BaAuZn2 (R3m)

This crystal was derived from BaCuZn2 (R3m) by replacing Cu by Au.

Method
The geometry is from r2SCAN (our DFT code, 500 eV cutoff) under symmetry constraints. Values from the hybrid HSE06 (our DFT code) follow a separate relaxation.

Computing times, on virtual CPUs of a shared AMD EPYC server
Method | k-points | One run
r2SCAN (our DFT code) | 10×10×10 | 80 s on 1 CPU
OFR2 (VASP) | 10×10×10 | not given
r2SCAN+SOC (our DFT code) | 10×10×10 | 1.8 min on 2 CPUs
HISS (our DFT code) | 8×8×8 | 58 s on 6 CPUs
HSE06 (our DFT code) | 8×8×8 | 56 s on 6 CPUs
One run is the wall time to compute the 4-atom cell from scratch, at fixed geometry with those k-points, plus any analysis of its bands, orbitals and charges, which differs between methods.

The plasma energy is the unscreened one, from the bands' slopes on the Fermi surface, which was sampled on a fine grid of its own, and not on the k-mesh. It is not the plasmon's energy, which is shifted by transitions between bands. Among metals that have been measured, Drude fits to optical data mostly come within 10% of such values for simple and noble metals. They are up to about 40% lower for transition metals and their compounds, and lower still for strongly correlated ones. The mean over directions is a root mean square, and can be far from the value in any one direction: here the values in the basal plane and along c differ by a factor of up to 2.1. Spin-orbit coupling can matter with Au: in tests on metals with 5d elements, it lowered the plasma energy by 5% typically and 17% at most. The resistivity is only the part that phonons cause in a perfect, ordered crystal, by the Boltzmann equation with harmonic phonons and no thermal expansion. In tests, half of 74 compounds measured 1.1 to 2 times r2SCAN's value, or 1.2 to 2.1 times PBEsol's, in part from their defects. A quarter measured more, carbides often several times as much, and a few about a third less than was computed. Spin-orbit coupling is left out, and can matter with Au: in tests with Ta, W, Re, Ir and Pt, leaving it out put the resistivity 4 to 36% low. The mean over directions is the inverse of the mean conductivity, and is near a polycrystal's value. HSE06 tends to make a metal's bands too wide and its moments too large, so a GGA is often nearer to measurement.

Structure
data_BaAuZn2
_symmetry_space_group_name_H-M 'R3m'
_symmetry_Int_Tables_number 160
_cell_length_a 4.5
_cell_length_b 4.5
_cell_length_c 17.301
_cell_angle_alpha 90
_cell_angle_beta 90
_cell_angle_gamma 120
loop_
_atom_site_label
_atom_site_fract_x
_atom_site_fract_y
_atom_site_fract_z
Au1 0 0 0.1938
Zn1 0 0 0.5059
Zn2 0 0 0.8099
Ba1 0 0 0.0002

Properties
Formation energy (eV/atom): r2SCAN gives −0.434, HSE06 gives −0.404
Volume per atom (Å³): r2SCAN gives 25.28, HSE06 gives 26.12
Resistivity from phonons at 300 K (mean over directions), in μΩ cm: r2SCAN gives 32.8
Drude plasma energy (mean over directions), in eV: r2SCAN gives 5.04

It has no band gap in r2SCAN. It has none in HISS or HSE06 either.

Stability
At 0 K, r2SCAN finds no imaginary vibration in a supercell of 256 atoms.